Relaxed structures: Hf3Si2

In Hf3Si2, one Hf atom in 18 (4-fold site) was replaced by Ni or Ga. All runs used one cell of 30 atoms, in which the atoms and the lattice relaxed.

Ni substituting for Hf (4-fold site) in Hf3Si2 (P4/mbm), 1 in 18, relaxed in r2SCAN:
{"group": "P4/m", "cell": {"a": 6.93, "c": 11.013}, "sites": [["Hf", "1c", 0.5, 0.5, 0], ["Hf", "2g", 0, 0, 0.3388], ["Hf", "2h", 0.5, 0.5, 0.3297], ["Hf", "4k", 0.1739, 0.6724, 0.5], ["Hf", "8l", 0.1714, 0.6772, 0.1651], ["Ni", "1a", 0, 0, 0], ["Si", "4j", 0.1206, 0.3737, 0], ["Si", "8l", 0.1242, 0.3764, 0.3321]]}

Ni substituting for Hf (4-fold site) in Hf3Si2 (P4/mbm), 1 in 18, relaxed in PBEsol:
{"group": "P4/m", "cell": {"a": 6.896, "c": 10.901}, "sites": [["Hf", "1c", 0.5, 0.5, 0], ["Hf", "2g", 0, 0, 0.3367], ["Hf", "2h", 0.5, 0.5, 0.3302], ["Hf", "4k", 0.1739, 0.6736, 0.5], ["Hf", "8l", 0.1719, 0.677, 0.1653], ["Ni", "1a", 0, 0, 0], ["Si", "4j", 0.1204, 0.3726, 0], ["Si", "8l", 0.1244, 0.3765, 0.3322]]}

Ga substituting for Hf (4-fold site) in Hf3Si2 (P4/mbm), 1 in 18, relaxed in r2SCAN:
{"group": "P4/m", "cell": {"a": 6.961, "c": 10.996}, "sites": [["Ga", "1a", 0, 0, 0], ["Hf", "1c", 0.5, 0.5, 0], ["Hf", "2g", 0, 0, 0.3381], ["Hf", "2h", 0.5, 0.5, 0.3298], ["Hf", "4k", 0.1731, 0.6726, 0.5], ["Hf", "8l", 0.1721, 0.6743, 0.1651], ["Si", "4j", 0.1254, 0.3828, 0], ["Si", "8l", 0.1244, 0.3756, 0.3322]]}

Ga substituting for Hf (4-fold site) in Hf3Si2 (P4/mbm), 1 in 18, relaxed in PBEsol:
{"group": "P4/m", "cell": {"a": 6.931, "c": 10.882}, "sites": [["Ga", "1a", 0, 0, 0], ["Hf", "1c", 0.5, 0.5, 0], ["Hf", "2g", 0, 0, 0.337], ["Hf", "2h", 0.5, 0.5, 0.3302], ["Hf", "4k", 0.1732, 0.6734, 0.5], ["Hf", "8l", 0.1724, 0.6747, 0.1652], ["Si", "4j", 0.1256, 0.3824, 0], ["Si", "8l", 0.1246, 0.3757, 0.3323]]}
